Tetragonal V2CrTi from first principles

This crystal was derived from V2CrMn (P4/mmm) by replacing Mn by Ti.

Our DFT code relaxed the cell in r2SCAN, with our DFT code's soft PAW datasets, plane waves to 500 eV, Gaussian smearing of 0.1 eV. That geometry also served for RPA@r2SCAN (VASP). A copy was also relaxed with the hybrid HSE06 (our DFT code) and PBEsol (our DFT code).

Computing times, on virtual CPUs of a shared AMD EPYC server
Method | k-points | One run
r2SCAN (our DFT code) | 10×10×14 | 34 s on 1 CPU
PBEsol (our DFT code) | 10×10×14 | 28 s on 1 CPU
rSCAN (VASP) | 10×10×14 | not given
MS-B86bl (VASP) | 10×10×14 | not given
HSE06 (our DFT code) | 8×8×11 | 28 s on 4 CPUs
HISS (our DFT code) | 8×8×11 | 34 s on 4 CPUs
RPA@r2SCAN (VASP) | n/a | not given
One run is the wall time to compute the 4-atom cell from scratch, at fixed geometry with those k-points, plus any analysis of its bands, orbitals and charges, which differs between methods. The RPA's time for a cell covers about twenty starts of its program, on the primitive cell and several k-meshes, which count as one run.

The properties listed below are for a state with no moment on Cr. The RPA's numerical error is about 5 meV per atom in a crystal with a clear gap and 15 in one without, or at times three times that, so it doesn't resolve smaller differences. Its formation energies count from magnetic elements whose own energies can be 0.1 to 0.2 eV per atom off. HSE06 tends to make a metal's bands too wide and its moments too large, so a GGA is often nearer to measurement. The density of states is a broadened average over interpolated bands, and can be 20% or more from the value at the Fermi level itself.

Property | Method and value
Formation energy (eV/atom) | r2SCAN gives 0.169, HSE06 gives 0.404, PBEsol gives 0.079, RPA@r2SCAN gives 0.076
Volume per atom (Å³) | r2SCAN gives 13.49, HSE06 gives 13.30, PBEsol gives 13.15
Bulk modulus (GPa) | r2SCAN gives 182, PBEsol gives 186
Density of states at E_F (states/eV per atom) | r2SCAN gives 1.59, HSE06 gives 1.14, PBEsol gives 1.64
Shear modulus (GPa) | r2SCAN gives 34, PBEsol gives 37
Debye temperature from elasticity (K) | r2SCAN gives 331, PBEsol gives 345
Highest phonon at Γ (cm⁻¹) | PBEsol gives 293

It has no band gap in r2SCAN, and the states at the Fermi level are mainly V d and Ti d. It has none in HSE06 or HISS either.

At 0 K, PBEsol finds no imaginary vibration at the zone centre, though HSE06 finds it unstable against strain. In r2SCAN it is unstable against its elements.

The crystal is tetragonal (P4/mmm). Its primitive cell in extended XYZ format, in Å:
4
Lattice="4.239 0 0 0 4.239 0 0 0 3.0035" pbc="T T T"
V 0 2.12 1.502
V 2.12 0 1.502
Cr 0 0 0
Ti 2.12 2.12 0